Relaxed structures: TiHf2SiO8

In TiHf2SiO8, every Ti atom was replaced by Zr, W or Pb. Each began in the structure of TiHf2SiO8, and the atoms and the lattice relaxed within its symmetry.

WHf2SiO8 (Pm), unstable to distortion according to a learned potential, relaxed in r2SCAN (VASP):
{"group": "Pm", "cell": {"a": 4.683, "b": 2.991, "c": 9.393, "beta": 90.1}, "sites": [["Hf", "1a", 0.997, 0, 0.0056], ["Hf", "1b", 0.4921, 0.5, 0.7345], ["O", "1a", 0.2694, 0, 0.6283], ["O", "1a", 0.3119, 0, 0.1537], ["O", "1a", 0.6871, 0, 0.8374], ["O", "1a", 0.7537, 0, 0.3633], ["O", "1b", 0.1884, 0.5, 0.8956], ["O", "1b", 0.1907, 0.5, 0.4124], ["O", "1b", 0.7846, 0.5, 0.1105], ["O", "1b", 0.8253, 0.5, 0.5829], ["Si", "1a", 0, 0, 0.5012], ["W", "1b", 0.4998, 0.5, 0.2746]]}

PbHf2SiO8 (Pm), unstable to distortion according to a learned potential, relaxed in PBEsol (VASP):
{"group": "Pm", "cell": {"a": 4.687, "b": 3.141, "c": 9.458, "beta": 91.15}, "sites": [["Hf", "1a", 0.999, 0, 0.9941], ["Hf", "1b", 0.4928, 0.5, 0.7328], ["O", "1a", 0.2678, 0, 0.6354], ["O", "1a", 0.3018, 0, 0.1549], ["O", "1a", 0.6842, 0, 0.8329], ["O", "1a", 0.7448, 0, 0.3736], ["O", "1b", 0.1746, 0.5, 0.4232], ["O", "1b", 0.1956, 0.5, 0.8946], ["O", "1b", 0.8061, 0.5, 0.0938], ["O", "1b", 0.8216, 0.5, 0.5894], ["Pb", "1b", 0.5085, 0.5, 0.2689], ["Si", "1a", 0.0033, 0, 0.5065]]}

PbHf2SiO8 (Pm), held on the lattice of TiHf2SiO8, relaxed in r2SCAN (VASP):
{"group": "Pm", "cell": {"a": 4.576, "b": 3.046, "c": 9.252, "beta": 91.04}, "sites": [["Hf", "1a", 0.9986, 0, 0.9944], ["Hf", "1b", 0.4902, 0.5, 0.7305], ["O", "1a", 0.2402, 0, 0.6469], ["O", "1a", 0.2753, 0, 0.1671], ["O", "1a", 0.7048, 0, 0.8244], ["O", "1a", 0.776, 0, 0.3593], ["O", "1b", 0.1991, 0.5, 0.4344], ["O", "1b", 0.2197, 0.5, 0.9039], ["O", "1b", 0.7788, 0.5, 0.086], ["O", "1b", 0.8051, 0.5, 0.5777], ["Pb", "1b", 0.5101, 0.5, 0.2697], ["Si", "1a", 0.0022, 0, 0.5058]]}

PbHf2SiO8 (Pm), held on the lattice of TiHf2SiO8, relaxed in PBEsol (VASP):
{"group": "Pm", "cell": {"a": 4.576, "b": 3.039, "c": 9.248, "beta": 90.98}, "sites": [["Hf", "1a", 0.9984, 0, 0.9938], ["Hf", "1b", 0.4891, 0.5, 0.7302], ["O", "1a", 0.2338, 0, 0.6509], ["O", "1a", 0.271, 0, 0.1682], ["O", "1a", 0.7078, 0, 0.8224], ["O", "1a", 0.7831, 0, 0.3554], ["O", "1b", 0.2043, 0.5, 0.438], ["O", "1b", 0.2246, 0.5, 0.9059], ["O", "1b", 0.7754, 0.5, 0.0838], ["O", "1b", 0.8011, 0.5, 0.5756], ["Pb", "1b", 0.51, 0.5, 0.2696], ["Si", "1a", 0.0013, 0, 0.5062]]}
